Orthorhombic BaTiMnP2O from first principles

This crystal was built from BaTi2As2O (P4/mmm) by replacing 50% of the Ti by Mn in an ordered pattern, then replacing As by P.

Method
We optimised the atoms and lattice with plane-wave r2SCAN in our DFT code, keeping the symmetry. For comparison we relaxed it with the hybrid HSE06 (our DFT code) and PBEsol (our DFT code).

Computing times, on virtual CPUs of a shared AMD EPYC server
Method | k-points | One run
r2SCAN (our DFT code) | 10×10×6 | 3 min on 1 CPU
PBEsol (our DFT code) | 10×10×6 | 77 s on 1 CPU
r2SCAN (our DFT code, second run) | 10×10×6 | 92 s on 1 CPU
HSE06 (our DFT code) | 8×8×5 | 59 s on 6 CPUs
HSE06 (VASP) | 6×6×3 | not given
PBEsol+DMFT (w2dynamics) | 10×8×6 | not given
One run is the wall time to compute the 6-atom cell from scratch, at fixed geometry with those k-points, plus any analysis of its bands, orbitals and charges, which differs between methods. DMFT's k-points and times are for primitive cells, which can have fewer atoms, and one run covers its bands and all the iterations of its loop.

r2SCAN tends to overstate a metal's moments. The formation energy's elemental references include antiferromagnetic fcc Mn and orthorhombic P. HSE06 tends to make a metal's bands too wide and its moments too large, so a GGA is often nearer to measurement. Bulk BaTiMnP2O was computed with parallel spins. At its relaxed geometry under PBEsol, the lower of two antiparallel starts ends within 15 meV per magnetic atom, so the true order is left open. That test may not hold for r2SCAN, which finds much larger moments.

Structure
The crystal is orthorhombic (Pmmm). Its primitive cell in extended XYZ format, in Å:
6
Lattice="3.9376 0 0 0 4.0997 0 0 0 6.908" pbc="T T T"
O 0 0 3.454
Mn 0 2.05 3.454
Ti 1.969 0 3.454
P 1.969 2.05 1.835
P 1.969 2.05 5.073
Ba 0 0 0

Properties
Method | Formation energy (eV/atom) | Spin moment per atom (μB) | Volume per atom (Å³) | Bulk modulus (GPa)
r2SCAN | −1.552 | 0.58 | 18.59 | n/a
HSE06 | n/a | 0.79 | n/a | n/a
PBEsol | −1.375 | 0.42 | 17.28 | 80

It has no band gap in r2SCAN, and the states at the Fermi level are mainly Ti d and Mn d. It has none in HSE06 either. OFR2 in the program VASP has no result, as it failed a test of convergence. The machine-learned potential MACE-MPA-0 has no result, as it relaxes the parent to another structure. Dynamical mean-field theory (PBEsol+DMFT in w2dynamics; U = 6.8 eV and J = 0.76 eV on Mn d; U = 4.6 eV and J = 0.57 eV on Ti d; a static U of 8 eV on O p and 2 eV on P p) describes the paramagnet at 600 K. Such results depend on U and J, and some true Mott insulators stay metals. The paramagnet is a bad metal, in which d electrons of Mn scatter too strongly to form quasiparticles, so it has no mass enhancement. It has unscreened d moments of up to 3.6 μB.

Stability
At 0 K, r2SCAN finds no imaginary vibration at the zone centre, though PBEsol finds it unstable, with imaginary vibration at the zone centre (down to 149i cm⁻¹).